MgSc2SiS6 (R-3)

MgSc2SiS6 was built from MgY2SiO6 (R-3; itself made from LaAlO3 by substitution) by replacing Y by Sc, then replacing O by S.

How was it computed?
Structure relaxed by HSE06 in the program VASP. Also run on that structure: G0W0@r2SCAN (VASP). Relaxed separately: r2SCAN (VASP).

Computing times, on virtual CPUs of a shared Intel Xeon server
Method | k-points | One run
HSE06 (VASP) | 2×2×2 | 5.3 min on 2 CPUs
r2SCAN (VASP) | 5×5×5 | 2.9 min on 2 CPUs
DSH (VASP) | 3×3×3 | 4.4 min on 12 CPUs
G0W0@r2SCAN (VASP) | 3×3×3 | 51 min on 16 CPUs
evGW0@r2SCAN (VASP) | 2×2×2 | 12 min on 16 CPUs
One run is the wall time to compute the 10-atom cell from scratch, at fixed geometry with those k-points, plus any analysis of its bands, orbitals and charges, which differs between methods. One run of DSH (VASP) leaves out the run for its permittivity. Semilocal runs correct the energies, forces and stresses of HSE06 (VASP) for a coarse k-mesh, and a single run's time leaves them out.

The G0W0@r2SCAN gap is rough, as its basis and k-mesh aren't fully converged. The formation energy's elemental references include the S8 molecule. The HSE06 k-mesh is coarse, which can put its gap about 0.1 eV off.

Where are the atoms?
The crystal is trigonal (R-3). Its primitive cell in fractional coordinates:
a, b, c = 6.642, 6.642, 6.642 Å; α, β, γ = 57.29°, 57.29°, 57.29°
S 0.8662 0.2776 0.602
S 0.2776 0.602 0.8662
S 0.602 0.8662 0.2776
S 0.1338 0.7224 0.398
S 0.398 0.1338 0.7224
S 0.7224 0.398 0.1338
Mg 0 0 0
Si 0.5 0.5 0.5
Sc 0.3099 0.3099 0.3099
Sc 0.6901 0.6901 0.6901

What is known of its stability?
At 0 K, PBEsol in the program VASP finds no imaginary vibration at the zone centre.

What does the calculation predict?
Property | HSE06 | G0W0@r2SCAN | r2SCAN
Band gap (eV) | 2.40 | 2.83 | 1.75
Formation energy (eV/atom) | −1.428 | n/a | −1.495
Volume per atom (Å³) | 19.43 | n/a | 19.54
Bulk modulus (GPa) | 71 | n/a | 70
Harmonic-mean electron mass (m_e) | n/a | n/a | 0.806
Harmonic-mean hole mass (m_e) | n/a | n/a | 0.46

In HSE06 the gap is direct; the valence edge is mainly S p; the conduction edge is mainly Sc d and Si s. The self-consistent evGW0@r2SCAN in the program VASP gives a band gap of 3.02 eV.